Relaxed structures: WF3

Biaxial strain was applied to WF3 in the (001) plane. Positive strain is tensile. The atoms and the rest of the lattice relaxed, so that the only stress is the imposed one.

WF3 (C2/m), +0.8% biaxial strain in the (001) plane, relaxed in r2SCAN+rVV10:
{"group": "C2/m", "cell": {"a": 4.574, "b": 7.918, "c": 5.396, "beta": 106.49}, "sites": [["F", "4i", 0.2372, 0.5, 0.7376], ["F", "8j", 0.2485, 0.1629, 0.7363], ["W", "4g", 0, 0.1667, 0]]}

WF3 (C2/m), +0.8% biaxial strain in the (001) plane, relaxed in rVV10:
{"group": "C2/m", "cell": {"a": 4.671, "b": 8.091, "c": 5.45, "beta": 106.74}, "sites": [["F", "4i", 0.2373, 0.5, 0.7364], ["F", "8j", 0.2476, 0.1632, 0.7354], ["W", "4g", 0, 0.1666, 0]]}

WF3 (C2/m), +1.6% biaxial strain in the (001) plane, relaxed in r2SCAN+rVV10:
{"group": "C2/m", "cell": {"a": 4.61, "b": 7.98, "c": 5.376, "beta": 106.66}, "sites": [["F", "4i", 0.2375, 0.5, 0.7379], ["F", "8j", 0.2486, 0.163, 0.7366], ["W", "4g", 0, 0.1667, 0]]}

WF3 (C2/m), +1.6% biaxial strain in the (001) plane, relaxed in rVV10:
{"group": "C2/m", "cell": {"a": 4.708, "b": 8.156, "c": 5.43, "beta": 106.93}, "sites": [["F", "4i", 0.2376, 0.5, 0.7368], ["F", "8j", 0.2477, 0.1633, 0.7356], ["W", "4g", 0, 0.1666, 0]]}

WF3 (C2/m), +2.4% biaxial strain in the (001) plane, relaxed in r2SCAN+rVV10:
{"group": "C2/m", "cell": {"a": 4.647, "b": 8.043, "c": 5.355, "beta": 106.84}, "sites": [["F", "4i", 0.2378, 0.5, 0.7382], ["F", "8j", 0.2487, 0.1631, 0.7368], ["W", "4g", 0, 0.1666, 0]]}

WF3 (C2/m), +2.4% biaxial strain in the (001) plane, relaxed in rVV10:
{"group": "C2/m", "cell": {"a": 4.745, "b": 8.22, "c": 5.409, "beta": 107.12}, "sites": [["F", "4i", 0.238, 0.5, 0.7371], ["F", "8j", 0.2477, 0.1635, 0.7358], ["W", "4g", 0, 0.1666, 0]]}

WF3 (C2/m), +2.4% biaxial strain in the (001) plane, other dimensions held, relaxed in r2SCAN+rVV10:
{"group": "C2/m", "cell": {"a": 4.647, "b": 8.043, "c": 5.437, "beta": 107.02}, "sites": [["F", "4i", 0.2372, 0.5, 0.7413], ["F", "8j", 0.2476, 0.1632, 0.7402], ["W", "4g", 0, 0.1666, 0]]}

WF3 (C2/m), +2.4% biaxial strain in the (001) plane, other dimensions held, relaxed in rVV10:
{"group": "C2/m", "cell": {"a": 4.745, "b": 8.22, "c": 5.476, "beta": 106.71}, "sites": [["F", "4i", 0.2409, 0.5, 0.7401], ["F", "8j", 0.2492, 0.1639, 0.7388], ["W", "4g", 0, 0.1667, 0]]}
